Co3Fe2O6 (Pnnm)

The starting structure is that of Mn3B2O6 (Pnnm), with Mn replaced by Co, and B replaced by Fe.

VASP relaxed the atoms and the lattice in PBE+U, with PBE PAW potentials (O, Fe_pv, Co), a 520 eV cutoff, Gaussian smearing of 0.05 eV, U = 5.3 eV on Fe d, U = 3.32 eV on Co d and 5×4×3 k-points along the computed cell's own vectors. r2SCAN was run once at that geometry, with no U, from the same starting spins. The spins are collinear and spin–orbit coupling is left out, so no moment has an orbital part. An atom's moment is the part within a sphere round it, so the atoms' moments needn't add up to the cell's. In a test, such moments on V to Ni lay typically 0.2 to 0.4 μB from measured ordered moments. In a test, a search of spin orders like the one below ended with antiparallel spins for three in four known antiferromagnets, and with parallel ones for seven in eight ferromagnets.

Computing times, on virtual CPUs of a shared Intel Xeon server
Method | k-points | Work | Runs | Total CPU time
PBE+U (VASP) | 5×4×3 | 1 cell of 22 atoms, relaxed | 15 | 29 h
r2SCAN (VASP) | 5×4×3 | 1 cell of 22 atoms, fixed geometry | 1 | 1.9 h
A total includes any relaxation, mostly from another method's geometry, and further runs for band edges, spin states, other properties or references, whose cells and meshes can differ.

A machine-learned potential finds that the relaxed structure, once disturbed, distorts and gains about 94 meV per atom or more. The PBE+U formation energy is against the pure elements, each relaxed by the same method but with no U on Fe or Co. It includes the fitted corrections of Wang et al. (2021) that the Materials Project uses: −0.687 eV for each O, −2.256 eV for each Fe and −1.638 eV for each Co. In a test on known compounds, such values lay typically 0.05 eV per atom from measured enthalpies, and over 0.18 in one case of ten. It doesn't show whether the crystal is stable against other compounds.

The crystal is orthorhombic (Pnnm). Its 22-atom cell in POSCAR format:
Co3Fe2O6
1.0
5.1228 0 0
0 5.7897 0
0 0 8.7348
O Fe Co
12 4 6
Direct
0.2384 0.9107 0.5
0.7384 0.5893 0
0.2616 0.4107 0
0.7616 0.0893 0.5
0.2403 0.3575 0.662
0.7403 0.1425 0.838
0.2403 0.3575 0.338
0.7597 0.6425 0.338
0.7403 0.1425 0.162
0.2597 0.8575 0.162
0.7597 0.6425 0.662
0.2597 0.8575 0.838
0.0781 0.7213 0
0.4219 0.2213 0.5
0.9219 0.2787 0
0.5781 0.7787 0.5
0 0.5 0.5
0.5 0.5 0.189
0 0 0.689
0.5 0 0
0 0 0.311
0.5 0.5 0.811

Spin moments in μB, in the same order of atoms:
PBE+U: −0.14 0.14 0.14 −0.14 −0.14 0.14 −0.14 −0.14 0.14 0.14 −0.14 0.14 4.15 −4.15 4.15 −4.15 2.63 −2.70 2.70 −2.63 2.70 −2.70
r2SCAN: −0.18 0.18 0.18 −0.18 −0.18 0.18 −0.18 −0.18 0.18 0.18 −0.18 0.18 3.91 −3.91 3.91 −3.91 2.55 −2.64 2.64 −2.55 2.64 −2.64

Net spin moment of the 22-atom cell: PBE+U gives 0.00 μB, r2SCAN gives 0.00 μB
Formation energy: PBE+U gives −1.262 eV/atom
Volume: PBE+U gives 11.78 Å³ per atom

In PBE+U the state given has antiparallel spins that cancel, and a gap at the computed k-points. Its spins started with sizes of 5 μB on Fe and 4 μB on Co. The crystal was first relaxed from a start with parallel spins, and two other patterns of signs were then tried at that geometry. The lower lay 24 meV per atom of Co or Fe below the first state, so it was relaxed in its turn and is the one given. The first had parallel spins, with a net moment of 38.00 μB for this cell. An order that wasn't tried may lie lower. The same was done from low starting moments on Co, which ended 139 meV per atom higher, with up to 1.1 μB on Co. The relaxation kept the symmetry of the atoms and their starting spins. Any distortions of under 0.02 Å were then averaged out.